Crystal record: MgGeN2 (Cm)

The starting structure is a calculated one from the Alexandria database (agm005768208).

How was it computed?
We optimised the atoms and lattice with plane-wave r2SCAN in our DFT code, keeping the symmetry. We then ran the hybrid HSE06 (VASP) on the result. For comparison we relaxed it with PBEsol (our DFT code).

Computing times, on virtual CPUs of a shared AMD EPYC server
Method | k-points | One run
r2SCAN (our DFT code) | 9×9×5 | 88 s on 1 CPU
PBEsol (our DFT code) | 9×9×5 | 45 s on 1 CPU
r2SCAN (our DFT code, second run) | 9×9×5 | 48 s on 1 CPU
r2SCAN0 (our DFT code) | 5×5×3 | 2 min on 1 CPU
HSE06 (VASP) | 5×5×3 | not given
RPA@r2SCAN (VASP) | n/a | not given
One run is the wall time to compute the 8-atom cell from scratch, at fixed geometry with those k-points, plus any analysis of its bands, orbitals and charges, which differs between methods. The RPA's time for a cell covers about twenty starts of its program, on the primitive cell and several k-meshes, which count as one run.

Where are the atoms?
data_MgGeN2
_symmetry_space_group_name_H-M 'Cm'
_symmetry_Int_Tables_number 8
_cell_length_a 10.547
_cell_length_b 3.149
_cell_length_c 5.738
_cell_angle_alpha 90
_cell_angle_beta 98.56
_cell_angle_gamma 90
loop_
_atom_site_label
_atom_site_fract_x
_atom_site_fract_y
_atom_site_fract_z
N1 0.2004 0 0.0947
N2 0.4428 0 0.7959
N3 0.6728 0 0.5409
N4 0.9296 0 0.3329
Mg1 0 0 0.0003
Mg2 0.2491 0 0.7539
Ge1 0.4955 0 0.5148
Ge2 0.7463 0 0.2664

What does the calculation predict?
Property | r2SCAN | HSE06 | PBEsol
Band gap (eV) | 1.92 | 2.77 | 1.36
Formation energy (eV/atom) | −0.635 | n/a | −0.580
Volume per atom (Å³) | 11.78 | n/a | 11.83
Mean static permittivity | 9.0 | n/a | 9.6
Bulk modulus (GPa) | n/a | n/a | 152

In r2SCAN the gap is nearly direct; the valence edge is mainly N p; the conduction edge is mainly N s and Ge s. r2SCAN0 typically makes a semiconductor's gap 0.7 eV too wide. The hybrid r2SCAN0 in our DFT code disagrees on the band gap, giving 3.78 eV. VdW-DF2 in the program VASP disagrees on the volume per atom, giving 12.67 Å³.

What has been measured?
A sample of this composition has been made, with a cell that fits Pna21 (quoted by Råsander et al., 2017).

What is known of its stability?
At 0 K, r2SCAN finds no imaginary vibration at the zone centre. The RPA's numerical error is about 5 meV per atom in a crystal with a clear gap and 15 in one without, or at times three times that, so it doesn't resolve smaller differences. In RPA@r2SCAN (VASP), at the r2SCAN geometry, this crystal's formation energy from the elements is −0.620 eV/atom.